Relaxed structures: RuFeNiAl

In RuFeNiAl, one Ru atom in 8 was replaced by Ir or Pt. All runs used one cell of 32 atoms, in which the atoms and the lattice relaxed.

Ir substituting for Ru in RuFeNiAl (F-43m), 1 in 8, spin-polarized, relaxed in PBE (Quantum ESPRESSO):
{"group": "F-43m", "cell": {"a": 11.772}, "sites": [["Al", "16e", 0.1246, 0.1246, 0.8754], ["Al", "16e", 0.125, 0.125, 0.375], ["Fe", "16e", 0.1245, 0.1245, 0.6245], ["Fe", "16e", 0.1251, 0.1251, 0.1251], ["Ir", "4d", 0.25, 0.25, 0.75], ["Ni", "4a", 0, 0, 0], ["Ni", "4b", 0, 0, 0.5], ["Ni", "24g", 0.0001, 0.25, 0.25], ["Ru", "4c", 0.25, 0.25, 0.25], ["Ru", "24f", 0, 0, 0.2499]]}

Pt substituting for Ru in RuFeNiAl (F-43m), 1 in 8, spin-polarized, relaxed in PBE (Quantum ESPRESSO):
{"group": "F-43m", "cell": {"a": 11.785}, "sites": [["Al", "16e", 0.1243, 0.1243, 0.8757], ["Al", "16e", 0.125, 0.125, 0.375], ["Fe", "16e", 0.1235, 0.1235, 0.6235], ["Fe", "16e", 0.1252, 0.1252, 0.1252], ["Ni", "4a", 0, 0, 0], ["Ni", "4b", 0, 0, 0.5], ["Ni", "24g", 0.002, 0.25, 0.25], ["Pt", "4d", 0.25, 0.25, 0.75], ["Ru", "4c", 0.25, 0.25, 0.25], ["Ru", "24f", 0, 0, 0.2495]]}
